Crystal record: Au2InSn7 (P1)

This crystal was modelled from AuSn4 (Aea2) by replacing 12.5% of the Sn by In in an ordered pattern.

How was it computed?
r2SCAN: meta-GGA DFT, gave the structure
HSE06: hybrid DFT, relaxed for itself
PBEsol: plane-wave DFT, relaxed for itself

Computing times, on virtual CPUs of a shared AMD EPYC server
Method | k-points | One run
r2SCAN | 5×6×6 | 3.3 min on 2 CPUs
PBEsol | 5×6×6 | 3.9 min on 1 CPU
r2SCAN+SOC | 5×6×6 | 8.3 min on 6 CPUs
HSE06 | 5×6×6 | 2.9 min on 8 CPUs
HISS | 5×6×6 | 2.9 min on 8 CPUs
One run is the wall time to compute the 10-atom cell from scratch, at fixed geometry with those k-points, plus any analysis of its bands, orbitals and charges, which differs between methods.

HSE06 tends to make a metal's bands too wide and its moments too large, so a GGA is often nearer to measurement. The density of states is a broadened average over interpolated bands, and can be 20% or more from the value at the Fermi level itself.

Where are the atoms?
data_Au2InSn7
_symmetry_space_group_name_H-M 'P1'
_symmetry_Int_Tables_number 1
_cell_length_a 6.532
_cell_length_b 6.575
_cell_length_c 6.729
_cell_angle_alpha 89.18
_cell_angle_beta 61.21
_cell_angle_gamma 89.54
loop_
_atom_site_label
_atom_site_fract_x
_atom_site_fract_y
_atom_site_fract_z
In1 0.782 0.8381 0.756
Sn1 0.4552 0.1702 0.7543
Sn2 0.2911 0.6715 0.7512
Sn3 0.9583 0.3384 0.7607
Sn4 0.195 0.8276 0.2824
Sn5 0.5237 0.1605 0.2741
Sn6 0.703 0.6628 0.2675
Sn7 0.0278 0.3302 0.2804
Au1 0.9916 0.0005 0.0188
Au2 0.4919 0.5002 0.0153

What does the calculation predict?
Property | Method and value
Formation energy (eV/atom) | r2SCAN gives 0.000, HSE06 gives −0.024, PBEsol gives −0.131
Volume per atom (Å³) | r2SCAN gives 25.32, HSE06 gives 25.21, PBEsol gives 24.72
Bulk modulus (GPa) | PBEsol gives 62
Density of states within 0.4 eV of E_F (states/eV per atom) | r2SCAN gives 0.39, HSE06 gives 0.34, PBEsol gives 0.40

It has no band gap in r2SCAN. It has none in HSE06 or HISS either.

What is known of its stability?
At 0 K, r2SCAN finds no imaginary vibration at the zone centre.